Relaxed structures: Zr6IrSb2

One point defect at a time was put into Zr6IrSb2: Zr vacancy (13-fold site); Zr-on-Sb antisite; Zr interstitial. The perfect cell has 27 atoms. Its lattice was held, and the atoms relaxed.

A neutral Zr vacancy (13-fold site) in Zr6IrSb2 (P31m), 27-atom cell, relaxed in r2SCAN:
26
Lattice="3.9324 -6.8111 -3.6749 -7.8648 0 -3.6749 3.9324 6.8111 -3.6749" pbc="T T T"
Zr -0.949 -1.672 -9.242
Zr 1.923 -0.014 -9.242
Zr -0.996 1.726 -9.15
Zr -2.331 -4.061 -7.366
Ir -0.027 0.046 -7.366
Zr 4.683 -0.012 -7.366
Zr 1.605 -2.78 -7.26
Zr -3.178 -0.04 -7.312
Zr 1.624 2.732 -7.312
Sb -3.933 2.301 -5.558
Sb -0.026 4.557 -5.558
Sb -0.037 -4.571 -5.514
Sb -3.943 -2.288 -5.475
Sb 3.977 -2.254 -5.514
Zr -0.973 -1.692 -5.512
Zr 1.952 -0.004 -5.512
Zr -0.978 1.695 -5.483
Sb 3.953 2.271 -5.475
Zr -5.898 -0.012 -5.443
Zr 2.96 5.102 -5.443
Zr 1.614 -2.795 -3.779
Ir 3.885 -6.73 -3.688
Zr -3.139 0.03 -3.697
Zr 1.543 2.734 -3.697
Ir 0.026 -0.045 -3.642
Zr -0.993 1.719 -1.9

A neutral Zr vacancy (13-fold site) in Zr6IrSb2 (P31m), 27-atom cell, relaxed in PBEsol:
26
Lattice="3.8973 -6.7503 -3.625 -7.7946 0 -3.625 3.8973 6.7503 -3.625" pbc="T T T"
Zr -0.951 -1.675 -9.12
Zr 1.926 -0.014 -9.12
Zr -0.994 1.721 -9.015
Zr -2.312 -4.022 -7.259
Ir -0.015 0.025 -7.269
Zr 4.639 -0.009 -7.259
Zr 1.587 -2.749 -7.184
Zr -3.145 -0.047 -7.217
Zr 1.613 2.7 -7.217
Sb -3.896 2.282 -5.494
Sb -0.028 4.515 -5.494
Sb -0.028 -4.525 -5.439
Sb -3.914 -2.267 -5.387
Sb 3.933 -2.238 -5.439
Zr -0.97 -1.69 -5.434
Zr -5.833 -0.011 -5.37
Zr 1.949 -0.005 -5.434
Zr -0.977 1.692 -5.43
Sb 3.92 2.256 -5.387
Zr 2.926 5.046 -5.37
Zr 1.594 -2.761 -3.703
Ir 3.85 -6.669 -3.634
Zr -3.106 0.036 -3.65
Ir 0.02 -0.035 -3.595
Zr 1.522 2.708 -3.65
Zr -0.991 1.716 -1.864

A neutral Zr-on-Sb antisite in Zr6IrSb2 (P31m), 27-atom cell, relaxed in r2SCAN:
{"group": "R3", "cell": {"a": 13.622, "c": 11.025}, "sites": [["Ir", "9b", 0.0041, 0.3356, 0.3334], ["Sb", "3a", 0, 0, 0.1818], ["Sb", "3a", 0, 0, 0.8209], ["Sb", "9b", 0.0014, 0.6635, 0.5001], ["Zr", "3a", 0, 0, 0.495], ["Zr", "9b", 0.0605, 0.8681, 0.0015], ["Zr", "9b", 0.0667, 0.8613, 0.6629], ["Zr", "9b", 0.0672, 0.8578, 0.3359], ["Zr", "9b", 0.1645, 0.4162, 0.8329], ["Zr", "9b", 0.1661, 0.4135, 0.165], ["Zr", "9b", 0.1663, 0.418, 0.5025]]}

A neutral Zr-on-Sb antisite in Zr6IrSb2 (P31m), 27-atom cell, relaxed in PBEsol:
{"group": "R3", "cell": {"a": 13.501, "c": 10.875}, "sites": [["Ir", "9b", 0.0043, 0.3358, 0.3337], ["Sb", "3a", 0, 0, 0.182], ["Sb", "3a", 0, 0, 0.8224], ["Sb", "9b", 0.0021, 0.664, 0.4999], ["Zr", "3a", 0, 0, 0.4917], ["Zr", "9b", 0.061, 0.8682, 0.0022], ["Zr", "9b", 0.0672, 0.863, 0.6631], ["Zr", "9b", 0.0684, 0.8579, 0.3347], ["Zr", "9b", 0.1655, 0.4168, 0.8334], ["Zr", "9b", 0.1673, 0.4187, 0.5029], ["Zr", "9b", 0.1678, 0.4145, 0.1648]]}

A neutral Zr interstitial in Zr6IrSb2 (P31m), 27-atom cell, relaxed in r2SCAN:
28
Lattice="3.9324 -6.8111 -3.6749 -7.8648 0 -3.6749 3.9324 6.8111 -3.6749" pbc="T T T"
Zr -0.948 -1.708 -9.146
Zr 1.898 -0.066 -9.146
Zr -0.959 1.597 -8.866
Zr -2.332 -4.135 -7.38
Zr 4.692 -0.08 -7.38
Zr 1.614 -2.859 -7.343
Zr -3.269 -0.068 -7.296
Zr 1.638 2.765 -7.296
Zr -2.391 4.077 -7.265
Ir 0.04 -0.133 -7.225
Sb -0.038 -4.709 -5.578
Sb 4.041 -2.354 -5.578
Zr -1.057 -1.869 -5.595
Zr 2.092 -0.051 -5.595
Zr -1.02 1.702 -5.614
Sb -3.99 -2.373 -5.534
Sb -3.946 2.236 -5.519
Sb 3.994 2.236 -5.534
Sb -0.019 4.503 -5.519
Zr -5.936 0.062 -5.28
Zr 2.858 5.14 -5.28
Zr 2.289 -4.028 -4.001
Ir 0.003 -0.07 -4.005
Zr -3.185 -0.125 -3.753
Zr 1.645 2.664 -3.753
Ir 3.777 -6.606 -3.598
Zr 1.187 -2.12 -3.158
Zr -0.881 1.462 -2.296

A neutral Zr interstitial in Zr6IrSb2 (P31m), 27-atom cell, relaxed in PBEsol:
28
Lattice="3.8973 -6.7503 -3.625 -7.7946 0 -3.625 3.8973 6.7503 -3.625" pbc="T T T"
Zr -0.946 -1.7 -9.017
Zr 1.89 -0.063 -9.017
Zr -0.951 1.583 -8.729
Zr -2.309 -4.112 -7.266
Zr 4.661 -0.088 -7.266
Zr 1.589 -2.816 -7.222
Zr -3.232 -0.06 -7.197
Zr 1.613 2.737 -7.197
Zr -2.381 4.06 -7.172
Ir 0.039 -0.131 -7.103
Sb -0.026 -4.667 -5.489
Sb -3.965 -2.35 -5.458
Sb 4 -2.343 -5.489
Zr -1.068 -1.876 -5.519
Zr 2.104 -0.045 -5.519
Zr -1.027 1.716 -5.54
Sb 3.963 2.227 -5.458
Sb -3.916 2.227 -5.441
Sb -0.025 4.473 -5.441
Zr -5.878 0.063 -5.238
Zr 2.83 5.091 -5.238
Ir 0.001 -0.065 -3.983
Zr 2.294 -4.037 -3.913
Zr -3.158 -0.121 -3.709
Zr 1.629 2.642 -3.709
Ir 3.752 -6.562 -3.554
Zr 1.179 -2.105 -3.147
Zr -0.876 1.455 -2.279
